Relaxed structures: Pt3NiAl4

In Pt3NiAl4, one Ni atom in 4 was replaced by Li, Co or Zn. All runs used one cell of 32 atoms, in which the atoms and the lattice relaxed.

Li substituting for Ni in Pt3NiAl4 (R3), 1 in 4, relaxed in PBEsol:
{"group": "R3", "cell": {"a": 13.638, "c": 8.348}, "sites": [["Al", "3a", 0, 0, 0.6556], ["Al", "9b", 0.0498, 0.3534, 0.449], ["Al", "9b", 0.0551, 0.8526, 0.4571], ["Al", "9b", 0.1429, 0.1194, 0.1067], ["Al", "9b", 0.145, 0.6964, 0.4502], ["Al", "9b", 0.1676, 0.3362, 0.9848], ["Li", "3a", 0, 0, 0.3506], ["Ni", "9b", 0.0006, 0.4985, 0.3502], ["Pt", "9b", 0.017, 0.636, 0.8854], ["Pt", "9b", 0.0175, 0.1381, 0.882], ["Pt", "9b", 0.0332, 0.2108, 0.2172], ["Pt", "9b", 0.1854, 0.47, 0.2153]]}

Co substituting for Ni in Pt3NiAl4 (R3), 1 in 4, relaxed in PBEsol:
{"group": "R3", "cell": {"a": 13.614, "c": 8.304}, "sites": [["Al", "3a", 0, 0, 0.3502], ["Al", "9b", 0.0219, 0.8866, 0.8797], ["Al", "9b", 0.0225, 0.386, 0.8823], ["Al", "9b", 0.0303, 0.8117, 0.2164], ["Al", "9b", 0.1665, 0.8329, 0.684], ["Al", "9b", 0.1892, 0.7179, 0.2179], ["Co", "3a", 0, 0, 0.647], ["Ni", "9b", 0.0002, 0.5005, 0.6504], ["Pt", "9b", 0.0475, 0.6982, 0.4514], ["Pt", "9b", 0.0482, 0.1989, 0.4516], ["Pt", "9b", 0.1348, 0.0165, 0.1168], ["Pt", "9b", 0.1495, 0.4509, 0.4505]]}

Zn substituting for Ni in Pt3NiAl4 (R3), 1 in 4, relaxed in PBEsol:
{"group": "R3", "cell": {"a": 13.648, "c": 8.366}, "sites": [["Al", "3a", 0, 0, 0.341], ["Al", "9b", 0.0021, 0.5007, 0.3486], ["Al", "9b", 0.02, 0.3832, 0.8836], ["Al", "9b", 0.0231, 0.8798, 0.8952], ["Al", "9b", 0.0296, 0.8115, 0.2166], ["Al", "9b", 0.1844, 0.7234, 0.2085], ["Ni", "9b", 0.1645, 0.3338, 0.9838], ["Pt", "9b", 0.0489, 0.6972, 0.4478], ["Pt", "9b", 0.0494, 0.1963, 0.4506], ["Pt", "9b", 0.1382, 0.0181, 0.1175], ["Pt", "9b", 0.1544, 0.4555, 0.4491], ["Zn", "3a", 0, 0, 0.6548]]}
